Relaxed structures: In2GaAsSb2

Films of In2GaAsSb2 with (11-20) faces were cut to different thicknesses. Each has the bulk's composition, and bare surfaces. Indices refer to the conventional cell of the ordered crystal (P3m1). The in-plane lattice was held at the bulk's, and all atoms relaxed.

In2GaAsSb2 (P3m1), relaxed in PBE (GPAW):
{"group": "P3m1", "cell": {"a": 4.48, "c": 10.979}, "sites": [["As", "1a", 0, 0, 0.4272], ["Ga", "1a", 0, 0, 0.6551], ["In", "1b", "1/3", "2/3", 0.9927], ["In", "1c", "2/3", "1/3", 0.351], ["Sb", "1b", "1/3", "2/3", 0.7332], ["Sb", "1c", "2/3", "1/3", 0.0907]]}

The (11-20) surface of In2GaAsSb2 (P3m1), 4.5 Å film, relaxed in PBE (GPAW):
12
Lattice="10.9786 0 0 0 7.7593 0 0 0 15.2457" pbc="T T F"
Sb 9.871 1.48 6.052
Sb 2.777 4.134 6.243
As 6.152 6.605 6.329
In 7.321 1.046 7.266
In 0.161 3.7 7.311
Ga 3.91 6.313 7.33
Ga 3.91 2.434 7.916
In 0.161 7.58 7.934
In 7.321 4.925 7.98
As 6.152 2.725 8.916
Sb 2.777 0.255 9.003
Sb 9.871 5.36 9.194

The (11-20) surface of In2GaAsSb2 (P3m1), 6.7 Å film, relaxed in PBE (GPAW):
18
Lattice="10.9786 0 0 0 7.7593 0 0 0 17.4914" pbc="T T F"
Sb 10.013 1.212 6.095
Sb 2.992 3.875 6.304
As 6.266 6.454 6.344
In 0.196 3.681 6.85
In 7.293 1.085 6.942
Ga 3.906 6.288 7.019
Sb 2.739 0.238 8.746
In 10.808 0.314 8.746
Ga 3.647 2.839 8.746
As 6.192 2.754 8.746
In 6.97 5.379 8.746
Sb 9.864 5.361 8.746
In 7.293 1.085 10.55
Ga 3.906 6.288 10.472
In 0.196 3.681 10.642
As 6.266 6.454 11.147
Sb 2.992 3.875 11.188
Sb 10.013 1.212 11.396

The (11-20) surface of In2GaAsSb2 (P3m1), 9.0 Å film, relaxed in PBE (GPAW):
24
Lattice="10.9786 0 0 0 7.7593 0 0 0 19.7371" pbc="T T F"
Sb 9.973 1.243 5.996
Sb 2.993 3.879 6.291
As 6.284 6.459 6.358
In 0.227 3.607 6.955
In 7.334 1.047 7.087
Ga 3.955 6.24 7.125
In 10.917 0.171 8.488
Ga 3.688 2.73 8.64
In 7.06 5.276 8.643
Sb 2.799 0.157 8.839
As 6.206 2.704 8.844
Sb 9.927 5.284 8.831
Sb 9.927 1.404 10.906
Sb 2.799 4.036 10.899
As 6.206 6.584 10.893
In 7.06 1.396 11.094
Ga 3.688 6.61 11.097
In 10.917 4.051 11.249
Ga 3.955 2.36 12.612
In 7.334 4.927 12.65
In 0.227 7.486 12.783
As 6.284 2.579 13.379
Sb 2.993 7.758 13.446
Sb 9.973 5.122 13.741
